Relaxed structures: Rb2PbO3

In Rb2PbO3, one Pb atom in 6 was replaced by Al or Sn. All runs used one cell of 36 atoms, in which the atoms and the lattice relaxed.

Al substituting for Pb in Rb2PbO3 (Cmc21), 1 in 6, spin-polarized, relaxed in PBE (GPAW):
36
Lattice="6.7844 -0.009 6.1587 -2.3342 6.1416 5.8643 -4.0429 -6.39 6.0043" pbc="T T T"
Pb -0.318 -0.52 1.56
O -0.802 1.044 3.006
O 0.915 -0.988 3.313
O -2.636 -4.146 4.053
O 1.18 1.994 4.175
Al 0.361 0.392 4.476
O -1.126 0.349 5.625
O 1.453 -0.229 5.924
Rb -3.874 -3.12 7.349
Pb -0.151 -0.658 7.32
O -1.01 -2.541 7.377
Rb -3.493 1.104 7.422
Rb 2.569 -3.188 7.619
Rb 0.206 3.16 7.593
Rb 3.213 1.227 7.69
Rb -1.069 -5.275 7.772
O -0.976 0.693 8.836
O 1.369 -0.998 8.961
O 1.753 2.181 10.178
Rb -2.705 -1.44 10.441
Rb 3.92 -1.354 10.365
Pb 0.642 0.464 10.392
Rb 0.231 -3.387 10.543
Rb -2.334 2.762 10.557
Rb 4.563 2.869 10.729
Rb 1.442 4.935 10.674
O -0.901 0.649 11.923
O -5.077 -0.908 11.95
O 1.582 -0.797 11.996
O 1.606 -5.512 12.143
O -1.226 -2.469 12.915
O 2.837 4.034 13.316
Pb -0.091 -0.827 13.401
O 1.394 -1.236 15.027
O -0.935 0.426 14.975
Pb 0.74 0.284 16.463

Sn substituting for Pb in Rb2PbO3 (Cmc21), 1 in 6, relaxed in PBE (GPAW):
36
Lattice="6.705 0.0256 6.0932 -2.5389 6.2058 6.0932 -4.1611 -6.2239 6.0878" pbc="T T T"
Pb -0.375 -0.561 1.484
O 1.078 -0.885 3.11
O -1.23 0.658 3.11
O -2.665 -3.986 4.027
Sn 0.371 0.556 4.492
O 1.259 -0.609 6
O -1.044 0.931 6
O -1.493 -2.234 7.101
Pb -0.374 -0.559 7.503
Rb 2.536 -2.972 7.72
Rb -3.716 1.207 7.72
Rb 2.996 1.229 7.727
Rb -0.009 3.239 7.727
Rb -1.184 -4.993 7.756
Rb -4.161 -3.003 7.756
O 1.105 -0.925 9.1
O -1.277 0.668 9.1
O 1.503 2.249 10.138
O -2.721 -4.07 10.203
Pb 0.389 0.581 10.574
Rb -0.025 -3.241 10.767
Rb -2.986 -1.262 10.767
Rb 3.718 -1.209 10.773
Rb -2.538 2.974 10.773
Rb 4.181 2.999 10.781
Rb 1.174 5.01 10.781
O 1.459 -5.242 12.201
O -5.402 -0.655 12.201
O 1.288 -0.648 12.17
O -1.091 0.943 12.17
O -1.496 -2.238 13.178
O 2.679 4.006 13.218
Pb -0.384 -0.574 13.633
O 1.094 -0.938 15.232
O -1.285 0.653 15.232
Pb 0.392 0.587 16.691
